Relaxed structures: HgZnSTe

In HgZnSTe, every Hg atom was replaced by Be or Cu. Each began in the structure of HgZnSTe, and the atoms and the lattice relaxed within its symmetry.

HgZnSTe (R3m), relaxed in r2SCAN (VASP):
{"group": "R3m", "cell": {"a": 4.269, "c": 20.697}, "sites": [["Hg", "3a", 0, 0, 0.7442], ["S", "3a", 0, 0, 0.3688], ["Te", "3a", 0, 0, 0.8797], ["Zn", "3a", 0, 0, 0.2573]]}

BeZnSTe (R3m), relaxed in r2SCAN (VASP):
{"group": "R3m", "cell": {"a": 3.907, "c": 19.406}, "sites": [["Be", "3a", 0, 0, 0.7422], ["S", "3a", 0, 0, 0.3796], ["Te", "3a", 0, 0, 0.8675], ["Zn", "3a", 0, 0, 0.2606]]}

BeZnSTe (R3m), relaxed in PBEsol (VASP):
{"group": "R3m", "cell": {"a": 3.873, "c": 19.301}, "sites": [["Be", "3a", 0, 0, 0.7417], ["S", "3a", 0, 0, 0.3801], ["Te", "3a", 0, 0, 0.867], ["Zn", "3a", 0, 0, 0.2611]]}

CuZnSTe (R3m), relaxed in r2SCAN (VASP) (doubtful):
{"group": "R3m", "cell": {"a": 3.878, "c": 20.402}, "sites": [["Cu", "3a", 0, 0, 0.7365], ["S", "3a", 0, 0, 0.3779], ["Te", "3a", 0, 0, 0.8681], ["Zn", "3a", 0, 0, 0.2676]]}

CuZnSTe (R3m), relaxed in PBEsol (VASP):
{"group": "R3m", "cell": {"a": 3.823, "c": 20.363}, "sites": [["Cu", "3a", 0, 0, 0.7364], ["S", "3a", 0, 0, 0.3784], ["Te", "3a", 0, 0, 0.8666], ["Zn", "3a", 0, 0, 0.2685]]}
